Relaxed structures: TaWSSe3

The amount of As in TaWSSe3 was varied, by putting it in place of one Se atom (site 5 of 6) in cells of 24 and 12 atoms. In each cell the atoms and the lattice relaxed.

As substituting for Se (site 5 of 6) in TaWSSe3 (Pm), 8.33% As, relaxed in PBE+D3(BJ) (VASP):
24
Lattice="0 -6.605 0 5.7362 -3.3025 0.004 0.0086 3.3025 12.6112" pbc="T T T"
Se 3.819 -8.256 1.52
Se 0.952 -6.605 1.484
Se 3.819 -4.954 1.52
Se 0.951 -3.302 1.483
W 4.797 -6.605 3.185
W 1.886 -4.953 3.183
W 4.797 -3.302 3.188
W 1.886 -1.652 3.183
S 0.948 -3.302 4.691
S 0.952 0 4.69
Se 3.817 -4.958 4.857
Se 3.817 -1.647 4.857
As 4.799 -6.605 7.635
Se 4.796 -3.302 7.746
Se 1.929 -4.953 7.79
Se 1.929 -1.652 7.79
Ta 3.892 -4.99 9.514
Ta 0.887 -3.302 9.508
Ta 3.892 -1.615 9.514
Ta 0.941 0 9.48
S 4.775 -3.302 11.045
S 4.787 0 11.104
Se 1.936 -1.659 11.207
Se 1.936 1.659 11.207

As substituting for Se (site 5 of 6) in TaWSSe3 (Pm), 16.7% As, relaxed in PBE+D3(BJ) (VASP):
12
Lattice="0 -3.2521 0 -5.772 0 -0.017 -0.0373 0 -12.6727" pbc="T T T"
Se -1.98 -1.626 -11.153
Se -4.867 0 -11.196
W -3.922 -1.626 -9.49
W -0.992 0 -9.479
S -4.876 0 -7.977
Se -1.992 -1.626 -7.806
As -0.89 0 -5.025
Se -3.811 -1.626 -4.826
Ta -1.858 -1.626 -3.106
Ta -4.873 0 -3.129
S -0.972 0 -1.532
Se -3.823 -1.626 -1.419
